Relaxed structures: ZnInF5

One point defect at a time was put into ZnInF5: F vacancy (site 2 of 3); In vacancy. The perfect cell has 28 atoms. Its lattice was held, and the atoms relaxed.

ZnInF5 (C2/c), relaxed in r2SCAN+D3(BJ):
{"group": "C2/c", "cell": {"a": 8.679, "b": 6.484, "c": 7.288, "beta": 113.96}, "sites": [["F", "4e", 0, 0.1172, 0.75], ["F", "8f", 0.0178, 0.3145, 0.462], ["F", "8f", 0.2461, 0.0445, 0.1344], ["In", "4e", 0, 0.4492, 0.75], ["Zn", "4a", 0, 0, 0]]}

A neutral F vacancy (site 2 of 3) in ZnInF5 (C2/c), 28-atom cell, relaxed in r2SCAN:
27
Lattice="0 -6.4978 0 -1.371 -3.2489 -6.6731 8.7051 0 0.0051" pbc="T T T"
Zn 7.253 -3.534 -6.572
F 7.186 -5.563 -6.469
F 2.808 -8.536 -6.394
F 4.725 -6.662 -5.774
F 0.349 -3.441 -5.802
F 6.629 -8.93 -5.075
F 2.227 -5.732 -5.019
In 2.245 -3.582 -5.039
In 6.525 -6.8 -4.83
F 4.166 -3.565 -4.34
F -0.235 -6.866 -4.208
F 1.88 -2.01 -3.583
F 6.176 -5.232 -3.481
Zn 1.505 -6.46 -3.339
Zn 5.823 -3.201 -3.347
F 1.168 -4.432 -3.191
F 5.53 -7.676 -3.05
F 3.242 -6.122 -2.455
F 7.552 -2.926 -2.449
In 0.794 -2.848 -1.824
F 5.045 -3.938 -1.681
F 0.764 -7.189 -1.643
In 5.095 -6.103 -1.612
F 7.004 -6.194 -0.847
F 2.481 -3.256 -0.755
F 4.512 -1.209 -0.319
Zn 4.328 -3.239 0.003

A neutral F vacancy (site 2 of 3) in ZnInF5 (C2/c), 28-atom cell, relaxed in PBEsol:
27
Lattice="0 -6.5077 0 -1.365 -3.2538 -6.6906 8.7214 0 -0.006" pbc="T T T"
Zn 7.266 -3.571 -6.584
F 7.221 -5.604 -6.521
F 2.818 -8.541 -6.426
F 4.741 -6.66 -5.806
F 0.348 -3.45 -5.809
F 6.658 -8.946 -5.096
In 2.259 -3.581 -5.064
F 2.223 -5.738 -5.045
In 6.535 -6.807 -4.846
F 4.182 -3.554 -4.359
F -0.237 -6.866 -4.211
F 1.885 -1.995 -3.604
F 6.188 -5.235 -3.491
Zn 1.509 -6.452 -3.352
Zn 5.845 -3.205 -3.361
F 1.19 -4.428 -3.192
F 5.566 -7.695 -3.06
F 3.259 -6.149 -2.481
F 7.583 -2.971 -2.445
In 0.814 -2.818 -1.857
F 5.047 -3.936 -1.695
F 0.769 -7.178 -1.642
In 5.109 -6.113 -1.621
F 7.023 -6.217 -0.845
F 2.46 -3.288 -0.756
F 4.507 -1.212 -0.326
Zn 4.327 -3.241 -0.008

A neutral F vacancy (site 2 of 3) in ZnInF5 (C2/c), 28-atom cell, relaxed in r2SCAN+D3(BJ):
27
Lattice="0 -6.4844 0 -1.371 -3.2422 -6.6618 8.6789 0 0.0105" pbc="T T T"
Zn 7.231 -3.512 -6.563
F 2.811 -8.518 -6.371
F 7.162 -5.536 -6.44
F 4.715 -6.644 -5.773
F 0.353 -3.415 -5.804
F 6.606 -8.91 -5.061
F 2.227 -5.724 -5.002
In 2.236 -3.578 -5.023
In 6.506 -6.783 -4.818
F 4.164 -3.584 -4.346
F -0.225 -6.88 -4.22
F 1.897 -2.019 -3.557
F 6.182 -5.22 -3.46
Zn 1.498 -6.456 -3.333
Zn 5.803 -3.192 -3.34
F 1.13 -4.431 -3.195
F 5.488 -7.655 -3.052
F 3.219 -6.086 -2.439
F 7.513 -2.89 -2.424
In 0.784 -2.857 -1.808
F 5.013 -3.926 -1.685
F 0.756 -7.183 -1.644
In 5.076 -6.088 -1.606
F 6.985 -6.167 -0.846
F 2.464 -3.272 -0.734
F 4.488 -1.209 -0.323
Zn 4.316 -3.234 0.005

A neutral In vacancy in ZnInF5 (C2/c), 28-atom cell, spin-polarized, relaxed in r2SCAN:
27
Lattice="0 -6.4978 0 -1.371 -3.2489 -6.6731 8.7051 0 0.0051" pbc="T T T"
Zn 2.976 -6.596 -6.663
F 2.733 -8.553 -6.531
F 7.105 -5.1 -6.32
F 0.303 -3.166 -6.038
F 4.77 -6.858 -5.818
In 6.589 -6.698 -5
F 2.236 -6.162 -5.003
F 6.589 -2.477 -5
F -0.297 -6.858 -4.188
F 4.169 -3.166 -3.968
F 6.073 -5.1 -3.681
F 1.739 -2.056 -3.474
Zn 1.497 -6.596 -3.343
Zn 5.879 -3.147 -3.28
F 5.726 -7.566 -3.087
F 0.978 -4.795 -2.854
F 3.26 -6.289 -2.478
F 7.554 -2.923 -2.416
In 0.82 -3.008 -1.825
F 0.699 -7.268 -1.673
F 5.144 -4.019 -1.66
In 5.024 -6.257 -1.508
F 6.994 -6.172 -0.912
F 2.583 -3.04 -0.855
F 4.865 -1.546 -0.479
F 0.117 -4.317 -0.246
Zn 8.669 -6.396 -0.047

A neutral In vacancy in ZnInF5 (C2/c), 28-atom cell, spin-polarized, relaxed in r2SCAN+D3(BJ):
27
Lattice="0 -6.4844 0 -1.371 -3.2422 -6.6618 8.6789 0 0.0105" pbc="T T T"
Zn 2.959 -6.588 -6.644
F 2.684 -8.546 -6.509
F 7.094 -5.083 -6.293
F 0.333 -3.136 -6.055
F 4.744 -6.867 -5.798
In 6.566 -6.684 -4.987
F 2.226 -6.128 -4.992
F 6.566 -2.475 -4.987
F -0.291 -6.867 -4.187
F 4.12 -3.136 -3.929
F 6.037 -5.083 -3.681
F 1.768 -2.062 -3.476
Zn 1.494 -6.588 -3.341
Zn 5.848 -3.137 -3.268
F 5.705 -7.546 -3.076
F 0.957 -4.79 -2.857
F 3.246 -6.269 -2.47
F 7.526 -2.914 -2.404
In 0.819 -3.005 -1.832
F 0.696 -7.264 -1.681
F 5.128 -4.022 -1.642
In 5.004 -6.247 -1.491
F 6.977 -6.157 -0.909
F 2.578 -3.026 -0.853
F 4.867 -1.548 -0.466
F 0.118 -4.303 -0.247
Zn 8.655 -6.379 -0.044
